Computed properties of MgSc5Cu6 (Immm)

The starting structure is a calculated one from the Alexandria database (agm006091276).

r2SCAN: meta-GGA DFT (our DFT code), gave the structure
HSE06: hybrid DFT (our DFT code), relaxed for itself
PBEsol: plane-wave DFT (our DFT code), relaxed for itself
PET-OMat-S: machine-learned potential, relaxed for itself

Computing times, on virtual CPUs of a shared AMD EPYC server
Method | k-points | One run
r2SCAN (our DFT code) | 7×7×7 | 1.7 min on 1 CPU
r2SCAN (VASP) | 7×7×7 | not given
PBEsol (our DFT code) | 7×7×7 | 64 s on 1 CPU
r2SCAN+rVV10 (our DFT code) | 7×7×7 | 40 s on 2 CPUs
HSEsol (our DFT code) | 7×7×7 | 47 s on 16 CPUs
HSE06 (our DFT code) | 7×7×7 | 40 s on 16 CPUs
PET-OMat-S | n/a | under 1 s on 1 CPU
One run is the wall time to compute the 12-atom cell from scratch, at fixed geometry with those k-points, plus any analysis of its bands, orbitals and charges, which differs between methods.

HSE06 tends to make a metal's bands too wide and its moments too large, so a GGA is often nearer to measurement. The density of states is a broadened average over interpolated bands, and can be 20% or more from the value at the Fermi level itself.

{"space_group": "Immm (No. 71)", "abc_angstrom": [4.554, 6.46, 13.65], "angles": [90, 90, 90], "sites": [["Mg", "2d", 0, 0.5, 0], ["Sc", "2a", 0, 0, 0], ["Sc", "4i", 0, 0, 0.3381], ["Sc", "4j", 0.5, 0, 0.17], ["Cu", "4h", 0.5, 0.2359, 0], ["Cu", "8l", 0, 0.2401, 0.1698]]}

At 0 K, PET-OMat-S finds no imaginary vibration in a supercell of 48 atoms.

Property | Method and value
Formation energy (eV/atom) | r2SCAN gives −0.253, HSE06 gives −0.247, PBEsol gives −0.240, PET-OMat-S gives −0.251
Volume per atom (Å³) | r2SCAN gives 16.73, HSE06 gives 17.21, PBEsol gives 16.34, PET-OMat-S gives 16.96
Bulk modulus (GPa) | PET-OMat-S gives 82
Density of states within 0.4 eV of E_F (states/eV per atom) | r2SCAN gives 0.64, HSE06 gives 0.53, PBEsol gives 0.70

It has no band gap in r2SCAN. It has none in HSEsol or HSE06 either.